Relaxed structures: ScAs

In ScAs, every As atom was replaced by P or Sb. Each began in the structure of ScAs, and the atoms and the lattice relaxed within its symmetry.

ScP (Fm-3m), held on the lattice of ScAs, relaxed in PBEsol:
{"group": "Fm-3m", "cell": {"a": 5.41}, "sites": [["P", "4b", 0, 0, 0.5], ["Sc", "4a", 0, 0, 0]]}
